Relaxed structures: Hf3ZrTiSe10

In a sheet of Hf3ZrTiSe10, one Se atom in 20 (site 2 of 10) was replaced by S, Cl or Sb. All runs used one cell of 30 atoms, in which the atoms and the in-plane lattice relaxed.

A sheet of Hf3ZrTiSe10, relaxed in r2SCAN:
30
Lattice="16.3098 0.0003 0 -0.861 7.4439 0 0 0 16.228" pbc="T T F"
Se 5.202 2.487 6.529
Se 4.771 6.209 6.529
Se 2.117 0.245 6.551
Se 8.687 1.005 6.61
Se 14.974 1.732 6.572
Se 11.509 3.217 6.599
Se 1.686 3.967 6.551
Se 8.256 4.727 6.61
Se 14.543 5.454 6.572
Se 11.079 6.939 6.599
Hf 6.506 0.753 8.086
Hf 12.813 1.482 8.145
Zr 3.024 2.236 8.113
Ti 9.446 2.977 8.114
Hf 15.85 3.719 8.127
Hf 6.076 4.475 8.086
Hf 12.383 5.204 8.145
Zr 2.594 5.957 8.113
Ti 9.015 6.699 8.114
Hf 15.419 7.441 8.127
Se 10.634 1.23 9.621
Se 7.382 2.74 9.631
Se 10.204 4.952 9.621
Se 6.951 6.462 9.631
Se 4.359 0.504 9.676
Se 0.841 1.983 9.684
Se 13.692 3.469 9.699
Se 3.929 4.226 9.676
Se 0.41 5.705 9.684
Se 13.261 7.191 9.699

A sheet of Hf3ZrTiSe10, relaxed in r2SCAN+D3(BJ)-ATM:
30
Lattice="16.2451 0.0002 0 -0.8576 7.4146 0 0 0 16.228" pbc="T T F"
Se 2.108 0.244 6.547
Se 5.182 2.478 6.525
Se 1.679 3.951 6.547
Se 4.753 6.185 6.525
Se 8.653 1.001 6.606
Se 14.914 1.725 6.569
Se 11.463 3.204 6.595
Se 8.224 4.709 6.606
Se 14.485 5.432 6.569
Se 11.034 6.911 6.595
Hf 6.481 0.75 8.086
Hf 12.762 1.476 8.145
Zr 3.013 2.227 8.113
Ti 9.408 2.964 8.114
Hf 15.787 3.704 8.128
Hf 6.052 4.457 8.086
Hf 12.333 5.183 8.145
Zr 2.584 5.934 8.113
Ti 8.979 6.671 8.114
Hf 15.358 7.411 8.128
Se 10.591 1.226 9.625
Se 7.352 2.729 9.635
Se 10.162 4.933 9.625
Se 6.924 6.436 9.635
Se 4.343 0.502 9.68
Se 0.838 1.976 9.688
Se 13.637 3.456 9.703
Se 3.914 4.21 9.68
Se 0.409 5.683 9.688
Se 13.208 7.163 9.703

S substituting for Se (site 2 of 10) in a sheet of Hf3ZrTiSe10, 1 in 20, relaxed in r2SCAN:
30
Lattice="16.2751 -0.0007 0 -0.8596 7.4319 0 0 0 16.228" pbc="T T F"
Se 2.098 0.242 6.528
Se 5.194 2.485 6.5
Se 1.669 3.962 6.526
Se 4.773 6.201 6.502
Se 8.693 1.015 6.605
Se 14.917 1.729 6.569
Se 8.266 4.723 6.608
Se 14.487 5.44 6.569
Se 11.052 6.926 6.613
S 11.496 3.212 6.802
Hf 6.499 0.753 8.061
Zr 3.021 2.231 8.081
Ti 9.424 2.954 8.072
Hf 15.812 3.71 8.12
Hf 6.068 4.469 8.063
Zr 2.582 5.949 8.083
Hf 15.369 7.428 8.122
Hf 12.767 1.496 8.158
Hf 12.347 5.176 8.156
Ti 9.032 6.671 8.175
Se 4.351 0.508 9.648
Se 7.378 2.735 9.616
Se 3.921 4.218 9.648
Se 6.917 6.449 9.621
Se 10.603 1.224 9.65
Se 0.843 1.98 9.667
Se 13.676 3.466 9.721
Se 10.173 4.954 9.652
Se 0.416 5.699 9.669
Se 13.232 7.179 9.708

S substituting for Se (site 2 of 10) in a sheet of Hf3ZrTiSe10, 1 in 20, relaxed in PBEsol (doubtful: it relaxed to a cell whose proportions differ from the given one's by over 8%):
30
Lattice="15.9564 0.0002 0 -0.8424 7.2954 0 0 0 16.228" pbc="T T F"
Se 2.062 0.234 6.511
Se 14.627 1.693 6.55
Se 5.083 2.442 6.476
Se 1.63 3.891 6.507
Se 14.196 5.345 6.55
Se 4.679 6.083 6.479
Se 8.524 1.001 6.578
Se 8.111 4.64 6.581
Se 10.827 6.803 6.589
S 11.277 3.153 6.779
Hf 15.906 0.001 8.128
Hf 6.388 0.735 8.055
Zr 2.981 2.185 8.079
Ti 9.224 2.914 8.058
Hf 15.513 3.637 8.123
Hf 5.948 4.394 8.062
Zr 2.526 5.841 8.086
Hf 12.504 1.473 8.163
Hf 12.11 5.077 8.157
Ti 8.872 6.55 8.176
Se 7.244 2.683 9.637
Se 6.772 6.332 9.644
Se 4.263 0.501 9.67
Se 10.387 1.198 9.668
Se 0.826 1.946 9.691
Se 13.402 3.404 9.748
Se 3.852 4.136 9.67
Se 9.958 4.862 9.667
Se 0.417 5.589 9.695
Se 12.978 7.043 9.736

S substituting for Se (site 2 of 10) in a sheet of Hf3ZrTiSe10, 1 in 20, relaxed in r2SCAN+D3(BJ)-ATM:
30
Lattice="16.2139 -0.0006 0 -0.8563 7.4032 0 0 0 16.228" pbc="T T F"
Se 2.089 0.243 6.523
Se 5.175 2.476 6.495
Se 1.662 3.948 6.521
Se 4.755 6.177 6.497
Se 8.66 1.017 6.6
Se 14.86 1.724 6.566
Se 8.236 4.708 6.606
Se 14.431 5.42 6.566
Se 11.011 6.899 6.609
S 11.452 3.199 6.799
Hf 6.474 0.752 8.06
Zr 3.01 2.223 8.079
Ti 9.394 2.923 8.081
Hf 15.752 3.696 8.121
Hf 6.046 4.453 8.062
Zr 2.573 5.926 8.081
Hf 15.312 7.401 8.122
Hf 12.718 1.491 8.159
Hf 12.3 5.157 8.157
Ti 8.996 6.625 8.169
Se 7.348 2.723 9.621
Se 6.892 6.424 9.624
Se 4.335 0.508 9.651
Se 10.561 1.224 9.654
Se 0.841 1.974 9.671
Se 13.625 3.453 9.726
Se 3.906 4.203 9.651
Se 10.135 4.941 9.658
Se 0.416 5.679 9.672
Se 13.183 7.152 9.713

Cl substituting for Se (site 2 of 10) in a sheet of Hf3ZrTiSe10, 1 in 20, relaxed in r2SCAN:
30
Lattice="16.2803 0 0 -0.8596 7.4185 0 0 0 16.228" pbc="T T F"
Se 2.107 0.24 6.475
Se 5.2 2.479 6.475
Se 1.669 3.953 6.495
Se 4.776 6.19 6.46
Se 8.698 1.032 6.631
Se 14.897 1.724 6.565
Se 8.274 4.684 6.629
Se 14.468 5.424 6.568
Se 11.085 6.918 6.632
Cl 11.542 3.211 6.758
Hf 6.484 0.726 8.038
Hf 6.059 4.482 8.035
Hf 0.03 0.008 8.057
Zr 3.046 2.239 8.054
Hf 15.825 3.703 8.095
Zr 2.59 5.928 8.061
Hf 12.82 1.422 8.229
Ti 9.274 2.949 8.226
Hf 12.38 5.247 8.228
Ti 8.998 6.681 8.178
Se 4.347 0.503 9.63
Se 0.847 1.969 9.641
Se 3.913 4.209 9.636
Se 0.418 5.696 9.646
Se 6.902 6.434 9.637
Se 10.627 1.247 9.659
Se 7.307 2.725 9.668
Se 13.683 3.459 9.709
Se 10.202 4.916 9.655
Se 13.275 7.171 9.743

Cl substituting for Se (site 2 of 10) in a sheet of Hf3ZrTiSe10, 1 in 20, relaxed in PBEsol (doubtful: it relaxed to a cell whose proportions differ from the given one's by over 8%):
30
Lattice="15.9638 -0.0047 0 -0.845 7.2806 0 0 0 16.228" pbc="T T F"
Se 2.067 0.234 6.45
Se 4.686 6.074 6.437
Se 14.606 1.688 6.536
Se 5.096 2.429 6.452
Se 1.638 3.879 6.468
Se 14.182 5.318 6.54
Se 8.54 1.009 6.618
Se 8.122 4.596 6.616
Se 10.856 6.785 6.613
Cl 11.298 3.146 6.756
Hf 6.348 0.709 8.042
Hf 5.931 4.396 8.039
Hf 0.03 0.011 8.058
Zr 2.987 2.197 8.052
Hf 15.518 3.629 8.092
Zr 2.53 5.816 8.055
Hf 12.571 1.398 8.221
Ti 9.095 2.889 8.218
Hf 12.145 5.141 8.221
Ti 8.824 6.551 8.191
Se 4.263 0.494 9.653
Se 10.412 1.218 9.681
Se 0.835 1.934 9.663
Se 7.167 2.673 9.687
Se 13.422 3.393 9.734
Se 3.835 4.13 9.658
Se 9.995 4.822 9.675
Se 0.418 5.592 9.668
Se 6.765 6.312 9.661
Se 13.024 7.036 9.761

Cl substituting for Se (site 2 of 10) in a sheet of Hf3ZrTiSe10, 1 in 20, relaxed in r2SCAN+D3(BJ)-ATM:
30
Lattice="16.2127 -0.0004 0 -0.8562 7.3892 0 0 0 16.228" pbc="T T F"
Se 2.097 0.239 6.471
Se 5.179 2.469 6.471
Se 1.662 3.938 6.491
Se 4.758 6.166 6.456
Se 8.664 1.028 6.627
Se 14.834 1.718 6.561
Se 8.242 4.666 6.625
Se 14.406 5.402 6.564
Se 11.038 6.89 6.628
Cl 11.489 3.198 6.756
Hf 6.457 0.724 8.038
Hf 6.033 4.464 8.035
Hf 0.028 0.009 8.058
Zr 3.033 2.23 8.054
Hf 15.759 3.688 8.096
Zr 2.578 5.905 8.06
Hf 12.764 1.417 8.228
Ti 9.24 2.935 8.223
Hf 12.328 5.224 8.229
Ti 8.961 6.65 8.177
Se 4.33 0.502 9.634
Se 0.844 1.961 9.646
Se 3.898 4.193 9.64
Se 6.874 6.409 9.641
Se 10.581 1.241 9.664
Se 7.279 2.714 9.67
Se 13.626 3.446 9.714
Se 10.158 4.897 9.661
Se 0.418 5.674 9.651
Se 13.22 7.143 9.747

Sb substituting for Se (site 2 of 10) in a sheet of Hf3ZrTiSe10, 1 in 20, relaxed in r2SCAN:
30
Lattice="16.2796 0.0047 0 -0.8574 7.4214 0 0 0 16.228" pbc="T T F"
Sb 11.397 3.2 6.272
Se 2.105 0.244 6.498
Se 5.226 2.484 6.523
Se 1.683 3.955 6.506
Se 4.798 6.198 6.522
Se 14.905 1.739 6.562
Se 8.276 4.716 6.65
Se 14.48 5.425 6.56
Se 11.049 6.92 6.626
Se 8.705 1.01 6.651
Hf 6.504 0.761 8.11
Zr 3.019 2.231 8.066
Hf 15.825 3.715 8.096
Hf 6.081 4.457 8.108
Zr 2.612 5.941 8.065
Ti 8.953 6.679 8.115
Hf 15.404 7.422 8.08
Hf 12.798 1.466 8.218
Hf 12.361 5.208 8.217
Ti 9.46 2.974 8.28
Se 0.847 1.972 9.649
Se 0.417 5.696 9.646
Se 4.327 0.499 9.653
Se 10.634 1.218 9.69
Se 7.317 2.728 9.691
Se 13.699 3.467 9.718
Se 3.896 4.212 9.654
Se 10.203 4.954 9.69
Se 6.929 6.442 9.67
Se 13.273 7.176 9.726

Sb substituting for Se (site 2 of 10) in a sheet of Hf3ZrTiSe10, 1 in 20, relaxed in PBEsol (doubtful: it relaxed to a cell whose proportions differ from the given one's by over 8%):
30
Lattice="15.9401 0.0006 0 -0.8413 7.2815 0 0 0 16.228" pbc="T T F"
Sb 11.131 3.132 6.289
Se 2.052 0.236 6.447
Se 14.561 1.706 6.537
Se 5.132 2.437 6.482
Se 1.641 3.879 6.46
Se 14.147 5.307 6.534
Se 4.713 6.083 6.475
Se 8.561 1.006 6.646
Se 8.142 4.618 6.644
Se 10.816 6.787 6.631
Zr 2.959 2.191 8.03
Zr 2.567 5.829 8.034
Hf 6.375 0.745 8.096
Hf 15.492 3.642 8.086
Hf 5.962 4.374 8.093
Ti 8.759 6.552 8.138
Hf 15.084 7.276 8.061
Hf 12.53 1.432 8.247
Hf 12.097 5.109 8.244
Ti 9.249 2.915 8.337
Se 4.233 0.488 9.647
Se 0.841 1.931 9.648
Se 3.808 4.13 9.648
Se 0.416 5.593 9.646
Se 10.399 1.182 9.741
Se 7.149 2.674 9.722
Se 9.976 4.864 9.741
Se 6.77 6.316 9.698
Se 13.43 3.4 9.756
Se 13.008 7.038 9.76

Sb substituting for Se (site 2 of 10) in a sheet of Hf3ZrTiSe10, 1 in 20, relaxed in r2SCAN+D3(BJ)-ATM:
30
Lattice="16.2108 0.0046 0 -0.8538 7.3906 0 0 0 16.228" pbc="T T F"
Sb 11.348 3.186 6.269
Se 2.095 0.242 6.492
Se 5.206 2.474 6.519
Se 1.675 3.938 6.5
Se 4.78 6.172 6.518
Se 8.67 1.006 6.648
Se 14.839 1.732 6.557
Se 8.243 4.697 6.646
Se 14.416 5.401 6.555
Se 11.001 6.891 6.623
Hf 6.478 0.758 8.111
Zr 3.008 2.222 8.064
Hf 15.758 3.7 8.095
Hf 6.057 4.439 8.109
Zr 2.603 5.916 8.064
Ti 8.918 6.652 8.119
Hf 15.339 7.39 8.079
Hf 12.743 1.46 8.219
Hf 12.308 5.186 8.218
Ti 9.419 2.962 8.279
Se 0.415 5.672 9.649
Se 4.309 0.497 9.657
Se 10.587 1.212 9.695
Se 0.844 1.963 9.651
Se 7.287 2.717 9.696
Se 13.642 3.452 9.722
Se 3.879 4.194 9.658
Se 10.158 4.933 9.695
Se 6.9 6.415 9.676
Se 13.216 7.146 9.73
